Computed properties of Zr10Al3Sn3 (P-62m)

Zr10Al3Sn3 was modelled from Zr10Al3Sb3 (P-62m) by replacing Sb by Sn.

We optimised the atoms and lattice with plane-wave PBE in VASP, keeping the symmetry. We then ran r2SCAN (VASP) on the result. For comparison we relaxed it with the machine-learned potential SevenNet-0.

Computing times, on virtual CPUs of a shared server
Method | k-points | One run
PBE (VASP) | 4×4×5 | 3.5 min on 2 CPUs
r2SCAN (VASP) | 4×4×5 | 3.7 min on 4 CPUs
SevenNet-0 | n/a | under 1 s on 1 CPU
One run is the wall time to compute the 16-atom cell from scratch, at fixed geometry with those k-points, plus any analysis of its bands, orbitals and charges, which differs between methods.

The density of states is a broadened average over interpolated bands, and can be 20% or more from the value at the Fermi level itself.

The crystal is hexagonal (P-62m). Its primitive cell in extended XYZ format, in Å:
16
Lattice="-4.2023 7.2786 0 -4.2023 -7.2786 0 0 0 5.7493" pbc="T T T"
Al -3.274 0 2.875
Al -2.565 4.443 2.875
Al -2.565 -4.443 2.875
Zr -4.202 2.426 4.272
Zr -4.202 -2.426 4.272
Zr -4.202 -2.426 1.477
Zr -4.202 2.426 1.477
Zr -6.369 0 2.875
Zr -1.018 1.763 2.875
Zr -1.018 -1.763 2.875
Zr -2.008 0 0
Zr -3.198 5.54 0
Zr -3.198 -5.54 0
Sn -5.075 0 0
Sn -1.665 2.883 0
Sn -1.665 -2.883 0

At 0 K, SevenNet-0 finds no imaginary vibration in a supercell of 32 atoms.

Property | PBE | SevenNet-0 | r2SCAN
Formation energy (eV/atom) | −0.476 | −0.484 | n/a
Volume per atom (Å³) | 21.98 | 22.19 | n/a
Bulk modulus (GPa) | n/a | 96 | n/a
Density of states within 0.4 eV of E_F (states/eV per atom) | 0.71 | n/a | 0.61

It has no band gap in PBE, and the states at the Fermi level are mainly Zr d.